PbV2SnO6 (Fm-3m)

This crystal was modelled from PbTi2SnO6 (Fm-3m; itself made from PbTiO3 by substitution) by replacing Ti by V.

Method
Structure relaxed by PBEsol in the program VASP. Also run on that structure: r2SCAN (VASP). Relaxed separately: the machine-learned potential PET-OMat-S.

Computing times, on virtual CPUs of a shared server
Method | k-points | One run
PBEsol (VASP) | 7×7×7 | 2.5 min on 1 CPU
r2SCAN (VASP) | 7×7×7 | 2.9 min on 2 CPUs
PET-OMat-S | n/a | under 1 s on 1 CPU
One run is the wall time to compute the 10-atom cell from scratch, at fixed geometry with those k-points, plus any analysis of its bands, orbitals and charges, which differs between methods.

A machine-learned potential finds that this structure, once disturbed, distorts and gains at least 61 meV per atom. The density of states is a broadened average over interpolated bands, and can be 20% or more from the value at the Fermi level itself. PBEsol often misses the gap of magnetic compounds like this one. The spins were started parallel, and another order may lie lower.

Structure
data_PbV2SnO6
_symmetry_space_group_name_H-M 'Fm-3m'
_symmetry_Int_Tables_number 225
_cell_length_a 7.673
_cell_length_b 7.673
_cell_length_c 7.673
_cell_angle_alpha 90
_cell_angle_beta 90
_cell_angle_gamma 90
loop_
_atom_site_label
_atom_site_fract_x
_atom_site_fract_y
_atom_site_fract_z
O1 0 0.25 0.25
V1 0.25 0.25 0.25
Sn1 0 0 0.5
Pb1 0 0 0

Properties
Property | Method and value
Formation energy (eV/atom) | PBEsol gives −1.955
Spin moment per atom (μB) | PBEsol gives 0.06, r2SCAN gives 0.20
Volume per atom (Å³) | PBEsol gives 11.29, PET-OMat-S gives 12.13
Bulk modulus (GPa) | PET-OMat-S gives 165
Density of states at E_F (states/eV per atom) | PBEsol gives 0.35, r2SCAN gives 0.31

It has no band gap in PBEsol, and the states at the Fermi level are mainly V d.

Stability
At 0 K, PET-OMat-S finds it unstable, with imaginary vibration at the zone centre (down to 486i cm⁻¹).